Relaxed structures: GeSiO4

In GeSiO4, every Ge atom was replaced by Zr or Sn. Each began in the structure of GeSiO4, and the atoms and the lattice relaxed within its symmetry.

GeSiO4 (Imm2), unstable to distortion according to a learned potential, relaxed in PBEsol (VASP) (doubtful):
{"group": "Imm2", "cell": {"a": 5.426, "b": 8.9, "c": 9.377}, "sites": [["Ge", "4d", 0, 0.3076, 0.1663], ["O", "2b", 0, 0.5, 0.1924], ["O", "2b", 0, 0.5, 0.847], ["O", "4d", 0, 0.2468, 0.9905], ["O", "8e", 0.2425, 0.2671, 0.7462], ["Si", "4d", 0, 0.3196, 0.8311]]}

ZrSiO4 (Imm2), relaxed in PBEsol (VASP):
{"group": "Imm2", "cell": {"a": 5.872, "b": 9.999, "c": 9.779}, "sites": [["O", "2b", 0, 0.5, 0.2372], ["O", "2b", 0, 0.5, 0.7883], ["O", "4d", 0, 0.3135, 0.9833], ["O", "8e", 0.2265, 0.2743, 0.7513], ["Si", "4d", 0, 0.3406, 0.819], ["Zr", "4d", 0, 0.3126, 0.1824]]}

SnSiO4 (Imm2), unstable to distortion according to a learned potential, relaxed in PBE (CP2K):
{"group": "Imm2", "cell": {"a": 5.768, "b": 9.145, "c": 9.768}, "sites": [["O", "2b", 0, 0.5, 0.2207], ["O", "2b", 0, 0.5, 0.8862], ["O", "4d", 0, 0.2306, 0.9716], ["O", "8e", 0.2297, 0.3029, 0.7398], ["Si", "4d", 0, 0.3297, 0.8316], ["Sn", "4d", 0, 0.2938, 0.1636]]}

ZrSiO4 (Imm2), held on the lattice of GeSiO4, relaxed in PBEsol (VASP):
{"group": "Imm2", "cell": {"a": 5.426, "b": 8.9, "c": 9.377}, "sites": [["O", "2b", 0, 0.5, 0.2221], ["O", "2b", 0, 0.5, 0.9218], ["O", "4d", 0, 0.2137, 0.9614], ["O", "8e", 0.2366, 0.3256, 0.7361], ["Si", "4d", 0, 0.3365, 0.8363], ["Zr", "4d", 0, 0.2903, 0.1582]]}
